Orthorhombic Ta3Nb2Al6 from first principles

This crystal was modelled from Ta5B6 (Cmmm) by replacing B by Al, then replacing 40% of the Ta by W in an ordered pattern, then replacing W by Nb.

VASP relaxed the cell in r2SCAN, with PBE PAW potentials (Al, Nb_sv, Ta_pv), a 500 eV cutoff, Gaussian smearing of 0.1 eV. A copy was also relaxed with PBEsol (VASP) and the machine-learned potential PET-OMAD-S.

Computing times, on virtual CPUs of a shared Intel Xeon server
Method | k-points | One run
r2SCAN (VASP) | 7×12×7 | not given
PBEsol (VASP) | 7×12×7 | not given
PET-OMAD-S | n/a | under 1 s on 1 CPU
PBEsol+DMFT (w2dynamics) | 12×8×8 | 14 min on 8 CPUs
One run is the wall time to compute the 11-atom cell from scratch, at fixed geometry with those k-points, plus any analysis of its bands, orbitals and charges, which differs between methods. DMFT's k-points and times are for primitive cells, which can have fewer atoms, and one run covers its bands and all the iterations of its loop.

A machine-learned potential finds that this structure, once disturbed, distorts and gains at least 23 meV per atom. The density of states is a broadened average over interpolated bands, and can be 20% or more from the value at the Fermi level itself.

Property | Method and value
Formation energy (eV/atom) | r2SCAN gives −0.248, PBEsol gives −0.193, PET-OMAD-S gives −0.206
Volume per atom (Å³) | r2SCAN gives 16.48, PBEsol gives 16.32, PET-OMAD-S gives 16.25
Density of states within 0.4 eV of E_F (states/eV per atom) | r2SCAN gives 0.50, PBEsol gives 0.54

It has no band gap in r2SCAN, and the states at the Fermi level are mainly Ta d and Nb d. Dynamical mean-field theory (PBEsol+DMFT in w2dynamics; U = 3 eV and J = 0.48 eV on Nb d) describes the paramagnet at 600 K. Such results depend on U and J. The paramagnet is a Fermi liquid. It has a mass enhancement of 1.0 and no large unscreened d moment.

At 0 K, PET-OMAD-S finds it unstable against strain.

data_Ta3Nb2Al6
_symmetry_space_group_name_H-M 'Cmmm'
_symmetry_Int_Tables_number 65
_cell_length_a 4.436
_cell_length_b 28.533
_cell_length_c 2.865
_cell_angle_alpha 90
_cell_angle_beta 90
_cell_angle_gamma 90
loop_
_atom_site_label
_atom_site_fract_x
_atom_site_fract_y
_atom_site_fract_z
Al1 0 0.2752 0
Al2 0 0.0907 0.5
Al3 0 0.4566 0.5
Ta1 0 0 0
Nb1 0 0.3703 0
Ta2 0 0.1866 0.5